Computed properties of Ag3TaSe2Te2 (Cmm2)

Ag3TaSe2Te2 was modelled from Cu3TaSe2Te2 (Cmm2) by replacing Cu by Ag.

VASP relaxed the cell in PBEsol, with PBE PAW potentials (Se, Ag, Te, Ta_pv), a 520 eV cutoff, Gaussian smearing of 0.02 eV. That geometry also served for the hybrid HSE03 (VASP). A copy was also relaxed with the machine-learned potential PET-OMat-S.

Computing times, on virtual CPUs of a shared server
Method | k-points | One run
PBEsol (VASP) | 5×5×5 | not given
MS2 (GPAW) | 5×5×5 | 19 min on 8 CPUs
HSE03 (VASP) | 3×3×3 | not given
PET-OMat-S | n/a | under 1 s on 1 CPU
One run is the wall time to compute the 8-atom cell from scratch, at fixed geometry with those k-points, plus any analysis of its bands, orbitals and charges, which differs between methods.

The HSE03 k-mesh misses a band edge, which was reached by a step of 0.43 eV along the PBEsol bands. Spin-orbit coupling is left out of the properties listed below, though the crystal holds Te.

Property | Method and value
Band gap (eV) | PBEsol gives 1.27, HSE03 gives 1.80
Formation energy (eV/atom) | PBEsol gives −0.276, PET-OMat-S gives −0.356
Volume per atom (Å³) | PBEsol gives 29.80, PET-OMat-S gives 32.29
Bulk modulus (GPa) | PBEsol gives 24, PET-OMat-S gives 19

In PBEsol the gap is indirect; the valence edge is mainly Te p and Ag d; the conduction edge is mainly Ta d.

At 0 K, PBEsol finds no imaginary vibration at the zone centre.

The crystal is orthorhombic (Cmm2). Its primitive cell in JSON:
{"lattice_angstrom": [[4.2555, -4.5188, 0.0], [4.2555, 4.5188, 0.0], [0.0, 0.0, 6.1982]], "species": ["Ag", "Ag", "Ag", "Se", "Se", "Te", "Te", "Ta"], "fractional": [[0.0, 0.5, 0.9996], [0.5, 0.0, 0.9996], [0.0, 0.0, 0.4931], [0.7789, 0.2211, 0.7637], [0.2211, 0.7789, 0.7637], [0.7392, 0.7392, 0.2433], [0.2608, 0.2608, 0.2433], [0.0, 0.0, 0.9939]]}